Relaxed structures: Hf2ZrN2

Films of Hf2ZrN2 with (11-20) faces were cut to different thicknesses. Each has the bulk's composition, and bare surfaces. Indices refer to the conventional cell of the ordered crystal (R3m). The in-plane lattice was held at the bulk's, and all atoms relaxed.

Hf2ZrN2 (R3m), relaxed in r2SCAN:
{"group": "R3m", "cell": {"a": 3.215, "c": 23.739}, "sites": [["Hf", "3a", 0, 0, 0.2223], ["Hf", "3a", 0, 0, 0.9999], ["N", "3a", 0, 0, 0.3852], ["N", "3a", 0, 0, 0.5046], ["Zr", "3a", 0, 0, 0.7769]]}

Hf2ZrN2 (R3m), relaxed in PBEsol:
{"group": "R3m", "cell": {"a": 3.188, "c": 23.597}, "sites": [["Hf", "3a", 0, 0, 0.0003], ["Hf", "3a", 0, 0, 0.7777], ["N", "3a", 0, 0, 0.4959], ["N", "3a", 0, 0, 0.6142], ["Zr", "3a", 0, 0, 0.223]]}

The (11-20) surface of Hf2ZrN2 (R3m), 6.4 Å film, relaxed in r2SCAN:
20
Lattice="8.128 -0.0045 0 -1.2686 5.422 0 0 0 17.7817" pbc="T T F"
Zr 2.393 1.2 6.521
Hf -0.509 2.808 6.495
Hf 4.347 4.064 6.532
N 0.092 4.734 6.646
N 4.163 0.028 6.679
N 0.79 2.065 8.025
N 3.582 2.794 7.995
Hf 8.059 0.001 8.063
Hf 5.164 1.298 8.053
Zr 1.714 4.182 8.155
Zr 2.348 1.471 9.626
Hf 7.425 2.712 9.719
Hf 4.53 4.009 9.729
N 4.216 0.083 9.786
N 0.156 4.776 9.756
N 0.727 2.023 11.136
N 3.528 2.739 11.103
Hf 4.981 1.353 11.25
Hf 0.125 0.097 11.287
Zr 1.759 3.911 11.261

The (11-20) surface of Hf2ZrN2 (R3m), 6.4 Å film, relaxed in PBEsol:
20
Lattice="8.0782 0 0 -1.2579 5.3762 0 0 0 17.7817" pbc="T T F"
Zr 2.378 1.234 6.547
Hf -0.505 2.779 6.516
Hf 4.328 4.025 6.546
N 0.103 4.7 6.639
N 4.129 0.022 6.678
N 0.789 2.043 8.046
N 3.546 2.765 8.019
Hf 8.027 0.003 8.071
Hf 5.121 1.286 8.062
Zr 1.711 4.141 8.147
Zr 2.34 1.452 9.635
Hf 7.398 2.691 9.71
Hf 4.492 3.974 9.72
N 0.16 4.731 9.736
N 4.175 0.077 9.763
N 0.732 2.012 11.142
N 3.5 2.71 11.104
Hf 4.957 1.336 11.236
Zr 1.749 3.922 11.235
Hf 0.124 0.091 11.266

The (11-20) surface of Hf2ZrN2 (R3m), 8.0 Å film, relaxed in r2SCAN:
25
Lattice="8.128 -0.0045 0 -1.2686 5.422 0 0 0 19.3756" pbc="T T F"
Hf -0.526 2.832 6.464
Hf 4.359 4.075 6.496
Zr 2.374 1.248 6.562
N 0.099 4.741 6.643
N 4.166 0.022 6.662
N 0.805 2.061 8.036
N 3.567 2.757 7.957
Hf 5.16 1.274 8.087
Zr 1.729 4.178 8.084
Hf 6.781 5.397 8.077
N 4.214 0.062 9.688
Zr 2.346 1.46 9.688
Hf -0.593 2.733 9.688
Hf 4.46 3.937 9.688
N 0.112 4.778 9.688
Hf 5.16 1.274 11.289
N 0.805 2.061 11.34
Zr 1.729 4.178 11.291
Hf 6.781 5.397 11.298
N 3.567 2.757 11.419
N 4.166 0.022 12.713
N 0.099 4.741 12.733
Zr 2.374 1.248 12.813
Hf -0.526 2.832 12.912
Hf 4.359 4.075 12.88

The (11-20) surface of Hf2ZrN2 (R3m), 8.0 Å film, relaxed in PBEsol:
25
Lattice="8.0782 0 0 -1.2579 5.3762 0 0 0 19.3756" pbc="T T F"
Hf -0.514 2.798 6.489
Hf 4.333 4.031 6.525
Zr 2.361 1.275 6.582
N 0.11 4.705 6.637
N 4.134 0.023 6.665
N 3.526 2.727 8.001
Hf 5.12 1.262 8.093
N 0.806 2.04 8.062
Zr 1.72 4.138 8.094
Hf 6.759 5.356 8.082
N 4.176 0.066 9.688
Zr 2.337 1.458 9.688
Hf -0.583 2.705 9.688
Hf 4.432 3.91 9.688
N 0.121 4.744 9.688
Hf 5.12 1.262 11.282
N 0.806 2.04 11.314
Zr 1.72 4.138 11.282
Hf 6.759 5.356 11.294
N 3.526 2.727 11.374
N 4.134 0.023 12.71
N 0.11 4.705 12.739
Zr 2.361 1.275 12.794
Hf -0.514 2.798 12.886
Hf 4.333 4.031 12.85

The (11-20) surface of Hf2ZrN2 (R3m), 9.6 Å film, relaxed in r2SCAN:
30
Lattice="8.128 -0.0045 0 -1.2686 5.422 0 0 0 20.9694" pbc="T T F"
Zr 2.39 1.236 6.535
Hf -0.517 2.822 6.464
Hf 4.347 4.053 6.498
N 0.086 4.74 6.628
N 4.162 0.01 6.664
N 0.806 2.071 8.025
N 3.565 2.766 7.965
Hf 5.17 1.28 8.068
Zr 1.72 4.193 8.101
Hf 6.796 5.415 8.073
Zr 2.341 1.478 9.638
N 4.19 0.035 9.675
Hf -0.635 2.721 9.692
Hf 4.492 3.93 9.723
N 0.129 4.791 9.685
Hf 5.126 1.219 11.247
Hf -0.001 0.01 11.277
N 0.763 2.08 11.284
N 3.555 2.746 11.294
Zr 1.707 4.189 11.331
Zr 2.355 1.482 12.868
Hf 7.43 2.704 12.897
Hf 4.536 3.991 12.901
N 0.172 4.782 12.944
N 4.199 0.055 13.005
N 0.721 2.029 14.341
N 3.528 2.721 14.305
Zr 1.755 3.947 14.434
Hf 0.117 0.111 14.505
Hf 4.982 1.342 14.471

The (11-20) surface of Hf2ZrN2 (R3m), 9.6 Å film, relaxed in PBEsol:
30
Lattice="8.0782 0 0 -1.2579 5.3762 0 0 0 20.9694" pbc="T T F"
Hf -0.508 2.789 6.495
Hf 4.325 4.015 6.531
Zr 2.369 1.266 6.567
N 0.102 4.702 6.629
N 4.129 0.012 6.672
N 3.529 2.737 8.011
Hf 5.126 1.264 8.086
N 0.808 2.049 8.057
Zr 1.713 4.149 8.111
Hf 6.771 5.373 8.081
N 4.151 0.036 9.682
Zr 2.333 1.472 9.652
Hf -0.622 2.695 9.69
Hf 4.463 3.904 9.717
N 0.137 4.754 9.69
Hf 0.007 0.007 11.28
Hf 5.092 1.216 11.253
N 0.766 2.066 11.279
N 3.522 2.724 11.287
Zr 1.704 4.16 11.317
Zr 2.342 1.461 12.858
Hf 7.4 2.685 12.889
Hf 4.497 3.952 12.883
N 0.179 4.737 12.912
N 4.157 0.049 12.959
N 0.731 2.014 14.34
N 3.5 2.7 14.297
Hf 4.954 1.327 14.438
Zr 1.74 3.954 14.402
Hf 0.12 0.101 14.474

The (11-20) surface of Hf2ZrN2 (R3m), 11.2 Å film, relaxed in r2SCAN:
35
Lattice="8.128 -0.0045 0 -1.2686 5.422 0 0 0 22.5633" pbc="T T F"
Zr 2.393 1.229 6.527
Hf -0.518 2.83 6.465
Hf 4.351 4.056 6.5
N 0.08 4.751 6.614
N 4.169 0.02 6.655
N 0.798 2.065 8.011
N 3.563 2.756 7.954
Hf 5.164 1.267 8.077
Zr 1.72 4.192 8.093
Hf 6.798 5.404 8.079
Zr 2.339 1.489 9.64
N 4.186 0.043 9.678
Hf -0.624 2.732 9.689
Hf 4.491 3.93 9.712
N 0.14 4.798 9.681
Hf 5.153 1.209 11.282
N 0.777 2.078 11.282
N 3.538 2.722 11.282
Zr 1.711 4.198 11.282
Hf 6.816 5.407 11.282
N 4.186 0.043 12.885
Zr 2.339 1.489 12.923
Hf -0.624 2.732 12.874
Hf 4.491 3.93 12.852
N 0.14 4.798 12.882
Hf 5.164 1.267 14.486
Zr 1.72 4.192 14.471
Hf 6.798 5.404 14.485
N 0.798 2.065 14.552
N 3.563 2.756 14.61
N 4.169 0.02 15.908
N 0.08 4.751 15.949
Zr 2.393 1.229 16.037
Hf -0.518 2.83 16.099
Hf 4.351 4.056 16.063

The (11-20) surface of Hf2ZrN2 (R3m), 11.2 Å film, relaxed in PBEsol:
35
Lattice="8.0782 0 0 -1.2579 5.3762 0 0 0 22.5633" pbc="T T F"
Hf -0.508 2.794 6.504
Hf 4.326 4.014 6.537
Zr 2.373 1.262 6.564
N 0.098 4.71 6.625
N 4.136 0.019 6.671
N 3.524 2.728 8.007
Hf 5.122 1.255 8.096
N 0.803 2.044 8.051
Zr 1.713 4.15 8.11
Hf 6.773 5.364 8.089
N 4.151 0.043 9.692
Zr 2.33 1.48 9.659
Hf -0.614 2.706 9.691
Hf 4.461 3.901 9.716
N 0.146 4.759 9.691
Hf 5.121 1.205 11.282
N 0.781 2.064 11.282
N 3.504 2.698 11.282
Zr 1.701 4.17 11.282
Hf 6.788 5.366 11.282
Hf 4.461 3.901 12.848
N 4.151 0.043 12.872
Zr 2.33 1.48 12.904
Hf -0.614 2.706 12.872
N 0.146 4.759 12.872
Hf 5.122 1.255 14.467
N 0.803 2.044 14.512
Zr 1.713 4.15 14.454
Hf 6.773 5.364 14.474
N 3.524 2.728 14.556
N 4.136 0.019 15.893
N 0.098 4.71 15.939
Zr 2.373 1.262 15.999
Hf 4.326 4.014 16.026
Hf -0.508 2.794 16.059
